Relaxed structures: Pd5Ag2Bi

One point defect at a time was put into Pd5Ag2Bi: Ag vacancy; Bi-on-Ag antisite. The perfect cell has 32 atoms. Its lattice was held, and the atoms relaxed.

Pd5Ag2Bi (C2/m), relaxed in r2SCAN:
{"group": "C2/m", "cell": {"a": 5.843, "b": 5.843, "c": 8.3, "beta": 110.61}, "sites": [["Ag", "4i", 0.249, 0, 0.4981], ["Bi", "2b", 0, 0.5, 0], ["Pd", "2a", 0, 0, 0], ["Pd", "8j", 0.1237, 0.2501, 0.7476]]}

Pd5Ag2Bi (started in C2/m), relaxed in PBEsol:
{"group": "I4/mmm", "cell": {"a": 4.092, "c": 15.401}, "sites": [["Ag", "4e", 0, 0, 0.2492], ["Bi", "2b", 0, 0, 0.5], ["Pd", "2a", 0, 0, 0], ["Pd", "8g", 0, 0.5, 0.1265]]}

A neutral Ag vacancy in Pd5Ag2Bi (C2/m), 32-atom cell, relaxed in r2SCAN:
31
Lattice="0 8.263 0 8.263 0 0 -2.0658 -2.0658 -7.7693" pbc="T T T"
Pd 2.058 2.072 -7.76
Bi -0.004 4.127 -7.764
Pd -2.059 6.19 -7.76
Pd 2.059 6.19 -7.761
Pd 2.068 0.008 -5.808
Pd 6.197 0.038 -5.797
Pd -0.039 2.065 -5.786
Pd 4.17 2.065 -5.797
Pd 2.069 4.124 -5.798
Pd 6.196 4.092 -5.786
Pd -0.007 6.201 -5.798
Pd 4.139 6.199 -5.808
Ag -0.031 0.03 -3.87
Ag 4.163 0.031 -3.869
Ag 2.068 2.063 -3.901
Ag -0.029 4.103 -3.867
Ag 4.161 4.101 -3.87
Ag 2.069 6.2 -3.906
Ag 6.194 6.199 -3.901
Pd 2.066 0.003 -1.968
Pd 6.196 0.018 -1.965
Pd -0.021 2.063 -1.972
Pd 4.15 2.065 -1.965
Pd 2.068 4.127 -1.974
Pd 6.194 4.111 -1.972
Pd -0.005 6.2 -1.974
Pd 4.135 6.198 -1.968
Bi 2.061 2.07 -0.016
Bi 6.202 2.07 -0.009
Pd 0.007 4.138 -0.004
Bi 6.201 6.192 -0.016

A neutral Ag vacancy in Pd5Ag2Bi (C2/m), 32-atom cell, relaxed in PBEsol:
31
Lattice="0 8.1832 0 8.1832 0 0 -2.0458 -2.0458 -7.7004" pbc="T T T"
Pd 2.042 2.049 -7.691
Bi -0.004 4.087 -7.694
Pd -2.042 6.133 -7.691
Pd 2.042 6.134 -7.692
Pd 2.047 0.007 -5.75
Pd 6.137 0.038 -5.735
Pd -0.039 2.044 -5.728
Pd 4.13 2.046 -5.735
Pd 2.049 4.085 -5.743
Pd 6.136 4.053 -5.728
Pd -0.007 6.141 -5.743
Pd 4.098 6.139 -5.75
Ag 2.047 2.043 -3.864
Ag 2.048 6.14 -3.867
Ag 6.135 6.139 -3.864
Ag -0.024 0.024 -3.839
Ag 4.116 0.025 -3.838
Ag -0.023 4.069 -3.837
Ag 4.116 4.067 -3.839
Pd 2.046 0.003 -1.953
Pd 6.136 0.022 -1.96
Pd -0.024 2.043 -1.966
Pd 4.114 2.045 -1.96
Pd 2.048 4.087 -1.959
Pd 6.135 4.067 -1.966
Pd -0.004 6.14 -1.959
Pd 4.095 6.138 -1.953
Bi 2.041 2.05 -0.017
Bi 6.142 2.05 -0.007
Pd 0.004 4.095 -0.002
Bi 6.142 6.133 -0.017

A neutral Bi-on-Ag antisite in Pd5Ag2Bi (C2/m), 32-atom cell, relaxed in r2SCAN:
32
Lattice="0 8.263 0 8.263 0 0 -2.0658 -2.0658 -7.7693" pbc="T T T"
Bi 4.127 -0.005 -7.742
Pd 6.177 2.045 -7.737
Pd 2.059 -0.004 -5.813
Pd 6.203 -0.039 -5.782
Pd 0.04 2.068 -5.807
Pd 4.092 2.072 -5.782
Pd 2.065 4.137 -5.835
Pd 6.2 4.171 -5.807
Pd 0.005 6.197 -5.835
Pd 4.127 6.191 -5.813
Bi 6.204 2.072 -3.987
Ag 0.073 -0.077 -3.853
Ag 4.055 -0.076 -3.858
Ag 2.06 2.068 -3.888
Ag 0.075 4.207 -3.867
Ag 4.054 4.205 -3.853
Ag 2.062 6.193 -3.89
Ag 6.2 6.192 -3.888
Pd 6.2 0.009 -2.001
Pd -0.007 2.076 -1.985
Pd 4.141 2.068 -2.001
Pd 6.207 4.124 -1.985
Pd 2.063 0.004 -1.928
Pd 2.055 4.127 -1.92
Pd -0.005 6.186 -1.92
Pd 4.136 6.194 -1.928
Pd 4.152 0.021 -0.016
Pd 8.243 0.019 -0.011
Bi 2.073 2.062 -0.008
Pd 4.151 4.112 -0.011
Bi 2.07 6.202 -0.012
Bi 6.193 6.204 -0.008

A neutral Bi-on-Ag antisite in Pd5Ag2Bi (C2/m), 32-atom cell, relaxed in PBEsol:
32
Lattice="0 8.1832 0 8.1832 0 0 -2.0458 -2.0458 -7.7004" pbc="T T T"
Bi 4.086 -0.005 -7.679
Pd 6.121 2.029 -7.67
Pd 2.041 -0.005 -5.756
Pd 0.042 2.048 -5.755
Pd 2.045 4.097 -5.775
Pd 6.139 4.133 -5.755
Pd 0.005 6.136 -5.775
Pd 4.087 6.133 -5.756
Pd 6.142 -0.041 -5.734
Pd 4.051 2.05 -5.734
Ag 2.041 2.048 -3.851
Bi 6.143 2.052 -3.945
Ag 2.042 6.134 -3.852
Ag 6.14 6.133 -3.851
Ag 0.067 -0.07 -3.821
Ag 4.023 -0.069 -3.826
Ag 0.068 4.159 -3.835
Ag 4.022 4.159 -3.821
Pd 6.138 0.005 -1.979
Pd 4.096 2.047 -1.979
Pd -0.002 2.056 -1.966
Pd 6.147 4.089 -1.966
Pd 2.045 0.004 -1.918
Pd 2.035 4.087 -1.912
Pd -0.004 6.127 -1.912
Pd 4.095 6.136 -1.918
Pd 4.108 0.016 -0.013
Pd 8.167 0.016 -0.018
Bi 2.053 2.042 -0.002
Pd 4.107 4.076 -0.018
Bi 2.05 6.141 -0.009
Bi 6.133 6.144 -0.002
